Orthorhombic Ba2CdO3 from first principles

This crystal was derived from Ba2CdS3 (Pnma) by replacing S by O.

How was it computed?
The geometry is from r2SCAN (VASP, 520 eV cutoff) under symmetry constraints. Single-point runs followed with the hybrid HSE06 (Quantum ESPRESSO). Values from PBEsol (VASP) and the machine-learned potential MACE-MPA-0 follow a separate relaxation.

Computing times, on virtual CPUs of a shared Intel Xeon server
Method | k-points | One run
r2SCAN (VASP) | 3×6×2 | not given
r2SCAN (GPAW) | 3×6×2 | 30 min on 8 CPUs
PBEsol (VASP) | 3×6×2 | not given
LAK (VASP) | 3×6×2 | not given
HSE06 (Quantum ESPRESSO) | 2×3×1 | not given
MACE-MPA-0 | n/a | under 1 s on 1 CPU
One run is the wall time to compute the 24-atom cell from scratch, at fixed geometry with those k-points, plus any analysis of its bands, orbitals and charges, which differs between methods.

Where are the atoms?
Orthorhombic, Pnma (No. 62), with a = 8.141 Å, b = 3.738 Å, c = 14.325 Å
O 4c (0.069, 3/4, 0.4133), 4c (0.140, 1/4, 0.0701), 4c (0.364, 1/4, 0.2576)
Cd 4c (0.411, 1/4, 0.0980)
Ba 4c (0.315, 1/4, 0.4399), 4c (0.119, 3/4, 0.2209)

Cd has 5 O at 2.24 to 2.65 Å.

What does the calculation predict?
Band gap (eV): r2SCAN gives 2.43, HSE06 gives 3.25, PBEsol gives 1.94
Formation energy (eV/atom): r2SCAN gives −2.327, PBEsol gives −2.172, MACE-MPA-0 gives −2.162
Volume per atom (Å³): r2SCAN gives 18.16, PBEsol gives 17.66, MACE-MPA-0 gives 19.01
Bulk modulus (GPa): MACE-MPA-0 gives 70
Harmonic-mean electron mass (m_e): r2SCAN gives 0.387, PBEsol gives 0.362
Harmonic-mean hole mass (m_e): r2SCAN gives 2.11, PBEsol gives 1.82
Highest TO phonon at Γ (cm⁻¹): MACE-MPA-0 gives 407

In r2SCAN the gap is indirect; the valence edge is mainly O p; the conduction edge is mainly Cd s and O p.

What is known of its stability?
At 0 K, local-orbital BLYP in the program SIESTA finds no imaginary vibration at the zone centre.